Relaxed structures: BaAuBiSe3

In BaAuBiSe3, every Ba atom was replaced by Sr or Pb. Each began in the structure of BaAuBiSe3, and the atoms and the lattice relaxed within its symmetry.

BaAuBiSe3 (P21/m), relaxed in PBEsol (GPAW):
{"group": "P2_1/m", "cell": {"a": 8.643, "b": 4.257, "c": 9.402, "beta": 103.52}, "sites": [["Au", "2e", 0.0848, 0.75, 0.5891], ["Ba", "2e", 0.1884, 0.75, 0.2535], ["Bi", "2e", 0.3271, 0.25, 0.846], ["Se", "2e", 0.1011, 0.75, 0.8784], ["Se", "2e", 0.2503, 0.25, 0.5236], ["Se", "2e", 0.4398, 0.25, 0.1608]]}

BaAuBiSe3 (P21/m), relaxed in r2SCAN (GPAW):
{"group": "P2_1/m", "cell": {"a": 8.803, "b": 4.308, "c": 9.545, "beta": 103.97}, "sites": [["Au", "2e", 0.0915, 0.75, 0.577], ["Ba", "2e", 0.1879, 0.75, 0.2481], ["Bi", "2e", 0.3287, 0.25, 0.8455], ["Se", "2e", 0.1061, 0.75, 0.8735], ["Se", "2e", 0.2533, 0.25, 0.5231], ["Se", "2e", 0.4391, 0.25, 0.1568]]}

SrAuBiSe3 (P21/m), relaxed in PBEsol (GPAW):
{"group": "P2_1/m", "cell": {"a": 8.246, "b": 4.061, "c": 9.793, "beta": 111.31}, "sites": [["Au", "2e", 0.391, 0.75, 0.5015], ["Bi", "2e", 0.4211, 0.75, 0.1626], ["Se", "2e", 0.1613, 0.25, 0.1021], ["Se", "2e", 0.2012, 0.25, 0.5071], ["Se", "2e", 0.3248, 0.75, 0.8626], ["Sr", "2e", 0.0205, 0.25, 0.7541]]}

PbAuBiSe3 (P21/m), relaxed in r2SCAN (VASP):
{"group": "P2_1/m", "cell": {"a": 8.711, "b": 4.124, "c": 9.587, "beta": 103.3}, "sites": [["Au", "2e", 0.1044, 0.75, 0.5116], ["Bi", "2e", 0.3451, 0.25, 0.8283], ["Pb", "2e", 0.1513, 0.75, 0.1919], ["Se", "2e", 0.0988, 0.75, 0.8713], ["Se", "2e", 0.2788, 0.25, 0.5224], ["Se", "2e", 0.4265, 0.25, 0.1574]]}

SrAuBiSe3 (P21/m), held on the lattice of BaAuBiSe3, relaxed in PBEsol (GPAW):
{"group": "P2_1/m", "cell": {"a": 8.643, "b": 4.258, "c": 9.398, "beta": 103.51}, "sites": [["Au", "2e", 0.1044, 0.75, 0.5266], ["Bi", "2e", 0.3255, 0.25, 0.8407], ["Se", "2e", 0.1008, 0.75, 0.8716], ["Se", "2e", 0.2662, 0.25, 0.5111], ["Se", "2e", 0.4303, 0.25, 0.1544], ["Sr", "2e", 0.1823, 0.75, 0.2176]]}
